Relaxed structures: PdCu

Biaxial strain was applied to PdCu in the (001) plane. Positive strain is tensile. The atoms and the rest of the lattice relaxed, so that the only stress is the imposed one.

PdCu (Pm-3m), -2.4% biaxial strain in the (001) plane, relaxed in PBEsol (our DFT code):
{"group": "P4/mmm", "cell": {"a": 2.891, "c": 3.095}, "sites": [["Cu", "1a", 0, 0, 0], ["Pd", "1d", 0.5, 0.5, 0.5]]}

PdCu (Pm-3m), -2.4% biaxial strain in the (001) plane, relaxed in PBE (VASP):
{"group": "P4/mmm", "cell": {"a": 2.943, "c": 3.15}, "sites": [["Cu", "1a", 0, 0, 0], ["Pd", "1d", 0.5, 0.5, 0.5]]}

PdCu (Pm-3m), -1.2% biaxial strain in the (001) plane, relaxed in PBEsol (our DFT code):
{"group": "P4/mmm", "cell": {"a": 2.927, "c": 3.025}, "sites": [["Cu", "1a", 0, 0, 0], ["Pd", "1d", 0.5, 0.5, 0.5]]}

PdCu (Pm-3m), -1.2% biaxial strain in the (001) plane, relaxed in PBE (VASP):
{"group": "P4/mmm", "cell": {"a": 2.979, "c": 3.078}, "sites": [["Cu", "1a", 0, 0, 0], ["Pd", "1d", 0.5, 0.5, 0.5]]}

PdCu (Pm-3m), +1.2% biaxial strain in the (001) plane, relaxed in PBEsol (our DFT code):
{"group": "P4/mmm", "cell": {"a": 2.998, "c": 2.905}, "sites": [["Cu", "1a", 0, 0, 0], ["Pd", "1d", 0.5, 0.5, 0.5]]}

PdCu (Pm-3m), +1.2% biaxial strain in the (001) plane, relaxed in PBE (VASP):
{"group": "P4/mmm", "cell": {"a": 3.051, "c": 2.958}, "sites": [["Cu", "1a", 0, 0, 0], ["Pd", "1d", 0.5, 0.5, 0.5]]}

PdCu (Pm-3m), +2.4% biaxial strain in the (001) plane, relaxed in PBEsol (our DFT code):
{"group": "P4/mmm", "cell": {"a": 3.033, "c": 2.851}, "sites": [["Cu", "1a", 0, 0, 0], ["Pd", "1d", 0.5, 0.5, 0.5]]}

PdCu (Pm-3m), +2.4% biaxial strain in the (001) plane, relaxed in PBE (VASP):
{"group": "P4/mmm", "cell": {"a": 3.087, "c": 2.903}, "sites": [["Cu", "1a", 0, 0, 0], ["Pd", "1d", 0.5, 0.5, 0.5]]}

PdCu (Pm-3m), +2.4% biaxial strain in the (001) plane, relaxed in r2SCAN (our DFT code):
{"group": "P4/mmm", "cell": {"a": 3.051, "c": 2.872}, "sites": [["Cu", "1a", 0, 0, 0], ["Pd", "1d", 0.5, 0.5, 0.5]]}

PdCu (Pm-3m), +2.4% biaxial strain in the (001) plane, other dimensions held, relaxed in PBEsol (our DFT code):
{"group": "P4/mmm", "cell": {"a": 3.033, "c": 2.962}, "sites": [["Cu", "1a", 0, 0, 0], ["Pd", "1d", 0.5, 0.5, 0.5]]}

PdCu (Pm-3m), +2.4% biaxial strain in the (001) plane, other dimensions held, relaxed in PBE (VASP):
{"group": "P4/mmm", "cell": {"a": 3.087, "c": 3.015}, "sites": [["Cu", "1a", 0, 0, 0], ["Pd", "1d", 0.5, 0.5, 0.5]]}
